Relaxed structures: MnTe

In MnTe, every Mn atom was replaced by Co, Ni or Zn. Each began in the structure of MnTe, and the atoms and the lattice relaxed within its symmetry.

CoTe (Cmcm), relaxed in PBEsol (VASP):
{"group": "Cmcm", "cell": {"a": 3.85, "b": 6.672, "c": 5.204}, "sites": [["Co", "4a", 0, 0, 0], ["Te", "4c", 0, 0.3332, 0.25]]}

ZnTe (Cmcm), held on the lattice of MnTe, relaxed in PBEsol (VASP):
{"group": "Cmcm", "cell": {"a": 3.926, "b": 7.352, "c": 5.888}, "sites": [["Te", "4c", 0, 0.3308, 0.25], ["Zn", "4a", 0, 0, 0]]}
